Relaxed structures: SnHgS2

Films of SnHgS2 were cut with (10-10) or (11-20) faces. Each has the bulk's composition, and bare surfaces. Indices refer to the conventional cell of the ordered crystal (P-3m1). The in-plane lattice was held at the bulk's, and all atoms relaxed.

SnHgS2 (P-3m1), relaxed in r2SCAN+D3(BJ)-ATM:
{"group": "P-3m1", "cell": {"a": 3.641, "c": 8.985}, "sites": [["Hg", "1a", 0, 0, 0], ["S", "2d", "1/3", "2/3", 0.3357], ["Sn", "1b", 0, 0, 0.5]]}

The (10-10) surface of SnHgS2 (P-3m1), 12.6 Å film, relaxed in r2SCAN:
16
Lattice="3.6574 0 0 0 9.2257 0 0 0 24.5115" pbc="T T F"
S 0 3.185 6.214
Sn 1.829 4.134 7.544
Hg 1.829 9.013 8.161
S 0 5.812 8.434
S 1.829 2.938 9.746
Sn 0 4.543 10.661
Hg 0 9.112 10.901
S 1.829 6.054 11.647
S 0 3.172 12.865
Hg 1.829 0.114 13.611
Sn 1.829 4.682 13.851
S 0 6.288 14.765
S 1.829 3.413 16.078
Hg 0 0.213 16.351
Sn 0 5.091 16.968
S 1.829 6.041 18.298

The (10-10) surface of SnHgS2 (P-3m1), 12.6 Å film, relaxed in PBEsol:
16
Lattice="3.6252 0 0 0 8.836 0 0 0 24.5115" pbc="T T F"
S 0 3.007 6.216
Sn 1.813 3.955 7.561
S 0 5.648 8.443
Hg 1.813 8.435 8.566
S 1.813 2.722 9.747
Sn 0 4.347 10.669
Hg 0 8.768 11.028
S 1.813 5.888 11.65
S 0 2.948 12.861
Hg 1.813 0.068 13.484
Sn 1.813 4.489 13.842
S 0 6.114 14.765
Hg 0 0.401 15.946
S 1.813 3.188 16.068
Sn 0 4.882 16.951
S 1.813 5.83 18.295

The (10-10) surface of SnHgS2 (P-3m1), 12.6 Å film, relaxed in r2SCAN+D3(BJ)-ATM:
16
Lattice="3.6405 0 0 0 8.9848 0 0 0 24.5115" pbc="T T F"
S 0 3.003 6.246
Sn 1.82 3.979 7.56
Hg 1.82 8.739 8.216
S 0 5.668 8.426
S 1.82 2.804 9.771
Sn 0 4.418 10.666
Hg 0 8.868 10.92
S 1.82 5.936 11.64
S 0 3.049 12.871
Hg 1.82 0.116 13.592
Sn 1.82 4.566 13.845
S 0 6.181 14.74
S 1.82 3.317 16.085
Hg 0 0.246 16.295
Sn 0 5.006 16.952
S 1.82 5.982 18.265

The (11-20) surface of SnHgS2 (P-3m1), 10.9 Å film, relaxed in r2SCAN:
24
Lattice="9.2257 0 0 0 6.3348 0 0 0 22.063" pbc="T T F"
S 5.848 1.266 6.142
S 3.378 5.069 6.142
Sn 4.613 3.167 6.791
Hg 0 3.167 7.944
Hg 0 0 7.983
Sn 4.613 0 8.022
S 3.071 2.018 8.352
S 6.154 4.317 8.352
S 6.082 1.1 10.013
S 3.144 5.235 10.013
Sn 4.613 3.167 10.259
Hg 0 3.167 10.992
Hg 0 0 11.071
Sn 4.613 0 11.804
S 3.144 2.067 12.05
S 6.082 4.268 12.05
S 6.154 1.15 13.711
S 3.071 5.185 13.711
Sn 4.613 3.167 14.041
Hg 0 0 14.119
Hg 0 3.167 14.08
Sn 4.613 0 15.272
S 3.378 1.902 15.921
S 5.848 4.433 15.921

The (11-20) surface of SnHgS2 (P-3m1), 10.9 Å film, relaxed in PBEsol:
24
Lattice="8.836 0 0 0 6.2791 0 0 0 22.063" pbc="T T F"
S 5.652 1.244 6.154
S 3.184 5.035 6.154
Sn 4.418 3.14 6.82
Sn 4.418 0 8.043
Hg 0 0 8.054
Hg 0 3.14 8.069
S 2.862 1.992 8.376
S 5.974 4.287 8.376
S 5.909 1.091 10.011
S 2.927 5.188 10.011
Sn 4.418 3.14 10.269
Hg 0 0 11.05
Hg 0 3.14 11.013
Sn 4.418 0 11.794
S 2.927 2.048 12.052
S 5.909 4.231 12.052
S 5.974 1.147 13.687
S 2.862 5.132 13.687
Hg 0 0 13.994
Hg 0 3.14 14.009
Sn 4.418 3.14 14.02
Sn 4.418 0 15.243
S 3.184 1.895 15.909
S 5.652 4.384 15.909

The (11-20) surface of SnHgS2 (P-3m1), 10.9 Å film, relaxed in r2SCAN+D3(BJ)-ATM:
24
Lattice="8.9848 0 0 0 6.3056 0 0 0 22.063" pbc="T T F"
S 5.738 1.257 6.157
S 3.246 5.049 6.157
Sn 4.492 3.153 6.796
Hg 0 0 8.006
Sn 4.492 0 8.033
Hg 0 3.153 7.959
S 2.955 2.003 8.361
S 6.03 4.303 8.361
S 5.967 1.097 10.016
S 3.018 5.208 10.016
Sn 4.492 3.153 10.264
Hg 0 3.153 10.98
Hg 0 0 11.083
Sn 4.492 0 11.799
S 3.018 2.055 12.047
S 5.967 4.25 12.047
S 6.03 1.15 13.702
S 2.955 5.156 13.702
Sn 4.492 3.153 14.03
Hg 0 0 14.104
Hg 0 3.153 14.057
Sn 4.492 0 15.267
S 3.246 1.896 15.906
S 5.738 4.41 15.906
